Relaxed structures: Sc3RhCo2Ge3

In Sc3RhCo2Ge3, every Co atom was replaced by Ni, Cu, Ru or Ir. Each began in the structure of Sc3RhCo2Ge3, and the atoms and the lattice relaxed within its symmetry.

Sc3RhCo2Ge3 (Amm2), relaxed in PBEsol (Quantum ESPRESSO):
{"group": "Amm2", "cell": {"a": 3.78, "b": 11.038, "c": 6.527}, "sites": [["Co", "4e", 0.5, 0.1188, 0.6973], ["Ge", "2a", 0, 0, 0.5949], ["Ge", "4e", 0.5, 0.1711, 0.0688], ["Rh", "2b", 0.5, 0, 0.3395], ["Sc", "2a", 0, 0, 0.001], ["Sc", "4d", 0, 0.2086, 0.3602]]}

Sc3RhNi2Ge3 (Amm2), relaxed in PBEsol (Quantum ESPRESSO):
{"group": "Amm2", "cell": {"a": 3.869, "b": 10.988, "c": 6.495}, "sites": [["Ge", "2a", 0, 0, 0.592], ["Ge", "4e", 0.5, 0.1703, 0.0688], ["Ni", "4e", 0.5, 0.1196, 0.6984], ["Rh", "2b", 0.5, 0, 0.3387], ["Sc", "2a", 0, 0, 0.0066], ["Sc", "4d", 0, 0.2097, 0.358]]}

Sc3RhCu2Ge3 (Amm2), relaxed in PBEsol (Quantum ESPRESSO):
{"group": "Amm2", "cell": {"a": 3.907, "b": 11.262, "c": 6.48}, "sites": [["Cu", "4e", 0.5, 0.1218, 0.303], ["Ge", "2a", 0, 0, 0.4192], ["Ge", "4e", 0.5, 0.1671, 0.9268], ["Rh", "2b", 0.5, 0, 0.6664], ["Sc", "2a", 0, 0, 0.9929], ["Sc", "4d", 0, 0.2099, 0.6371]]}

Sc3RhRu2Ge3 (Amm2), relaxed in PBEsol (Quantum ESPRESSO):
{"group": "Amm2", "cell": {"a": 3.573, "b": 11.805, "c": 6.78}, "sites": [["Ge", "2a", 0, 0, 0.4244], ["Ge", "4e", 0.5, 0.1666, 0.923], ["Rh", "2b", 0.5, 0, 0.6734], ["Ru", "4e", 0.5, 0.1242, 0.2992], ["Sc", "2a", 0, 0, 0.0181], ["Sc", "4d", 0, 0.2053, 0.626]]}

Sc3RhIr2Ge3 (Amm2), relaxed in PBEsol (Quantum ESPRESSO):
{"group": "Amm2", "cell": {"a": 3.831, "b": 11.446, "c": 6.603}, "sites": [["Ge", "2a", 0, 0, 0.4284], ["Ge", "4e", 0.5, 0.166, 0.9214], ["Ir", "4e", 0.5, 0.1224, 0.3], ["Rh", "2b", 0.5, 0, 0.6684], ["Sc", "2a", 0, 0, 0.0076], ["Sc", "4d", 0, 0.2115, 0.6325]]}

Sc3RhIr2Ge3 (Amm2), held on the lattice of Sc3RhCo2Ge3, relaxed in r2SCAN (VASP):
{"group": "Amm2", "cell": {"a": 3.815, "b": 11.146, "c": 6.578}, "sites": [["Ge", "2a", 0, 0, 0.573], ["Ge", "4e", 0.5, 0.1656, 0.0783], ["Ir", "4e", 0.5, 0.123, 0.7017], ["Rh", "2b", 0.5, 0, 0.3329], ["Sc", "2a", 0, 0, 0.9917], ["Sc", "4d", 0, 0.2116, 0.3651]]}

Sc3RhIr2Ge3 (Amm2), held on the lattice of Sc3RhCo2Ge3, relaxed in PBEsol (Quantum ESPRESSO):
{"group": "Amm2", "cell": {"a": 3.78, "b": 11.038, "c": 6.527}, "sites": [["Ge", "2a", 0, 0, 0.572], ["Ge", "4e", 0.5, 0.1654, 0.0785], ["Ir", "4e", 0.5, 0.1231, 0.7022], ["Rh", "2b", 0.5, 0, 0.3327], ["Sc", "2a", 0, 0, 0.9917], ["Sc", "4d", 0, 0.2118, 0.365]]}
